Relaxed structures: TiMoTe4

In TiMoTe4, one Te atom in 16 (next to 3 Ti) was replaced by As or Bi. All runs used one cell of 24 atoms, in which the atoms and the lattice relaxed.

As substituting for Te (next to 3 Ti) in TiMoTe4 (P-6m2), 1 in 16, relaxed in rev-vdW-DF2 (VASP):
{"group": "P3m1", "cell": {"a": 7.237, "c": 13.627}, "sites": [["As", "1a", 0, 0, 0.8887], ["Mo", "1a", 0, 0, 0.4995], ["Mo", "3d", 0.5003, 0.0005, 0.5], ["Te", "1a", 0, 0, 0.1347], ["Te", "1b", "1/3", "2/3", 0.3696], ["Te", "1b", "1/3", "2/3", 0.6303], ["Te", "3d", 0.0012, 0.5006, 0.8659], ["Te", "3d", 0.3321, 0.166, 0.6309], ["Te", "3d", 0.3332, 0.1666, 0.3692], ["Te", "3d", 0.5004, 0.0009, 0.1304], ["Ti", "1b", "1/3", "2/3", 0.9986], ["Ti", "3d", 0.3284, 0.1642, 0.9964]]}

Bi substituting for Te (next to 3 Ti) in TiMoTe4 (P-6m2), 1 in 16, relaxed in rev-vdW-DF2 (VASP):
{"group": "P3m1", "cell": {"a": 7.152, "c": 14.138}, "sites": [["Bi", "1a", 0, 0, 0.8519], ["Mo", "1a", 0, 0, 0.4986], ["Mo", "3d", 0.0007, 0.5003, 0.4981], ["Te", "1a", 0, 0, 0.1318], ["Te", "1b", "1/3", "2/3", 0.3708], ["Te", "1b", "1/3", "2/3", 0.6261], ["Te", "3d", 0.002, 0.501, 0.8712], ["Te", "3d", 0.3329, 0.1665, 0.371], ["Te", "3d", 0.334, 0.167, 0.6254], ["Te", "3d", 0.5, 0, 0.134], ["Ti", "1b", "1/3", "2/3", 0.0018], ["Ti", "3d", 0.3372, 0.1686, 0.0068]]}
